Computed properties of VCr3Ru4 (Im-3m)

VCr3Ru4 was modelled from VRu (P4/mmm) by replacing 75% of the V by Cr in an ordered pattern.

Structure relaxed by PBEsol in a DFT program. Relaxed separately: the machine-learned potential PET-OMat-S.

Computing times, on virtual CPUs of a shared AMD EPYC server
Method | k-points | One run
PBEsol | 9×9×9 | 37 s on 1 CPU
PET-OMat-S | n/a | under 1 s on 1 CPU
PBEsol+DMFT (w2dynamics) | 12×12×12 | not given
One run is the wall time to compute the 8-atom cell from scratch, at fixed geometry with those k-points, plus any analysis of its bands, orbitals and charges, which differs between methods. DMFT's k-points and times are for primitive cells, which can have fewer atoms, and one run covers its bands and all the iterations of its loop.

A machine-learned potential finds that this structure, once disturbed, distorts and gains at least 80 meV per atom. The density of states is a broadened average over interpolated bands, and can be 20% or more from the value at the Fermi level itself. The spins were started parallel, and another order may lie lower.

The crystal is cubic (Im-3m). Its primitive cell in POSCAR format:
VCr3Ru4
1.0
2.9529 2.9529 2.9529
-2.9529 2.9529 -2.9529
-2.9529 -2.9529 2.9529
Cr V Ru
3 1 4
Direct
0 0 0
0 0.5 0.5
0.5 0 0.5
0.5 0.5 0
0.5 0 0
0.5 0.5 0.5
0 0 0.5
0 0.5 0

Formation energy (eV/atom): PBEsol gives 0.107, PET-OMat-S gives 0.077
Spin moment per atom (μB): PBEsol gives 0.77
Volume per atom (Å³): PBEsol gives 12.87, PET-OMat-S gives 13.41
Bulk modulus (GPa): PBEsol gives 261, PET-OMat-S gives 178
Density of states within 0.4 eV of E_F (states/eV per atom): PBEsol gives 1.32
Shear modulus (GPa): PBEsol gives 80, PET-OMat-S gives 67
Debye temperature from elasticity (K): PBEsol gives 407, PET-OMat-S gives 375

It has no band gap in PBEsol, and the states at the Fermi level are mainly Cr d and Ru d. r2SCAN in a DFT program has no result, as its electronic state failed the program's own checks. The hybrid HSE06 in a DFT program has no result, as its electronic state failed the program's own checks. Dynamical mean-field theory (PBEsol+DMFT in w2dynamics; U = 4.5 eV and J = 0.7 eV on Cr d; U = 4.7 eV and J = 0.62 eV on Ru d; U = 4.9 eV and J = 0.64 eV on V d) describes the paramagnet at 600 K. Such results depend on U and J. The paramagnet is a metal whose quasiparticles are damped, so its mass enhancement is rough. It has a mass enhancement of 2.4 and unscreened d moments of up to 1.7 μB.

At 0 K, PBEsol finds it unstable, with imaginary vibration at the zone centre (down to 174i cm⁻¹). In PBEsol it is unstable against its elements.